Relaxed structures: Hf2CN

Films of Hf2CN with (110) faces were cut to different thicknesses. Each has the bulk's composition, and bare surfaces. Indices refer to the conventional cell of the ordered crystal (P4/mmm). On the cubic axes of the simpler crystal in which C and N aren't told apart, (110) is of the type {100}. The in-plane lattice was held at the bulk's, and all atoms relaxed.

The (110) surface of Hf2CN (P4/mmm), 4.5 Å film, relaxed in PBEsol (Quantum ESPRESSO):
8
Lattice="4.5521 0 0 0 4.5546 0 0 0 15.2746" pbc="T T F"
C 0 0 6.45
N 2.276 2.277 6.518
Hf 2.276 0 6.586
Hf 0 2.277 6.578
Hf 0 0 8.697
Hf 2.276 2.277 8.688
N 2.276 0 8.757
C 0 2.277 8.824

The (110) surface of Hf2CN (P4/mmm), 6.8 Å film, relaxed in PBEsol (Quantum ESPRESSO):
12
Lattice="4.5521 0 0 0 4.5546 0 0 0 17.5492" pbc="T T F"
C 0 0 6.426
N 2.276 2.277 6.507
Hf 2.276 0 6.614
Hf 0 2.277 6.583
Hf 0 0 8.775
N 2.276 0 8.775
C 0 2.277 8.775
Hf 2.276 2.277 8.775
Hf 2.276 0 10.935
Hf 0 2.277 10.967
N 2.276 2.277 11.042
C 0 0 11.124

The (110) surface of Hf2CN (P4/mmm), 9.1 Å film, relaxed in PBEsol (Quantum ESPRESSO):
16
Lattice="4.5521 0 0 0 4.5546 0 0 0 19.8238" pbc="T T F"
C 0 0 6.426
N 2.276 2.277 6.543
Hf 2.276 0 6.604
Hf 0 2.277 6.585
N 2.276 0 8.713
C 0 2.277 8.724
Hf 0 0 8.809
Hf 2.276 2.277 8.819
Hf 2.276 0 11.005
Hf 0 2.277 11.015
C 0 0 11.1
N 2.276 2.277 11.111
Hf 0 0 13.239
Hf 2.276 2.277 13.219
N 2.276 0 13.281
C 0 2.277 13.397
